Relaxed structures: Sr2CaPbSe4

In Sr2CaPbSe4, a fraction x of the Sr atoms was replaced by Ba. Every composition used one cell of 8 atoms with 2 of these sites, and the atoms and the lattice relaxed.

Sr2CaPbSe4 (P2/m), relaxed in PBEsol (VASP):
{"group": "P2/m", "cell": {"a": 7.465, "b": 4.318, "c": 7.505, "beta": 109.43}, "sites": [["Ca", "1e", 0.5, 0.5, 0], ["Pb", "1g", 0.5, 0, 0.5], ["Se", "2m", 0.2592, 0, 0.7587], ["Se", "2n", 0.2549, 0.5, 0.2454], ["Sr", "1a", 0, 0, 0], ["Sr", "1f", 0, 0.5, 0.5]]}

Sr2CaPbSe4 (P2/m), relaxed in HSE06 (VASP):
{"group": "P2/m", "cell": {"a": 7.549, "b": 4.364, "c": 7.58, "beta": 109.44}, "sites": [["Ca", "1e", 0.5, 0.5, 0], ["Pb", "1g", 0.5, 0, 0.5], ["Se", "2m", 0.2588, 0, 0.7581], ["Se", "2n", 0.2549, 0.5, 0.2459], ["Sr", "1a", 0, 0, 0], ["Sr", "1f", 0, 0.5, 0.5]]}

BaSrCaPbSe4 (P2/m), relaxed in PBEsol (VASP):
{"group": "P2/m", "cell": {"a": 7.58, "b": 4.387, "c": 7.615, "beta": 109.46}, "sites": [["Ba", "1a", 0, 0, 0], ["Ca", "1e", 0.5, 0.5, 0], ["Pb", "1g", 0.5, 0, 0.5], ["Se", "2m", 0.2632, 0, 0.754], ["Se", "2n", 0.2636, 0.5, 0.2539], ["Sr", "1f", 0, 0.5, 0.5]]}

BaSrCaPbSe4 (P2/m), relaxed in HSE06 (VASP):
{"group": "P2/m", "cell": {"a": 7.669, "b": 4.435, "c": 7.693, "beta": 109.46}, "sites": [["Ba", "1a", 0, 0, 0], ["Ca", "1e", 0.5, 0.5, 0], ["Pb", "1g", 0.5, 0, 0.5], ["Se", "2m", 0.2629, 0, 0.7534], ["Se", "2n", 0.2637, 0.5, 0.2546], ["Sr", "1f", 0, 0.5, 0.5]]}

Ba2CaPbSe4 (P2/m), relaxed in PBEsol (VASP):
{"group": "P2/m", "cell": {"a": 7.652, "b": 4.438, "c": 7.72, "beta": 109.44}, "sites": [["Ba", "1a", 0, 0, 0], ["Ba", "1f", 0, 0.5, 0.5], ["Ca", "1e", 0.5, 0.5, 0], ["Pb", "1g", 0.5, 0, 0.5], ["Se", "2m", 0.2718, 0, 0.763], ["Se", "2n", 0.2679, 0.5, 0.2495]]}

Ba2CaPbSe4 (P2/m), relaxed in HSE06 (VASP):
{"group": "P2/m", "cell": {"a": 7.752, "b": 4.489, "c": 7.798, "beta": 109.43}, "sites": [["Ba", "1a", 0, 0, 0], ["Ba", "1f", 0, 0.5, 0.5], ["Ca", "1e", 0.5, 0.5, 0], ["Pb", "1g", 0.5, 0, 0.5], ["Se", "2m", 0.2715, 0, 0.7623], ["Se", "2n", 0.268, 0.5, 0.2501]]}
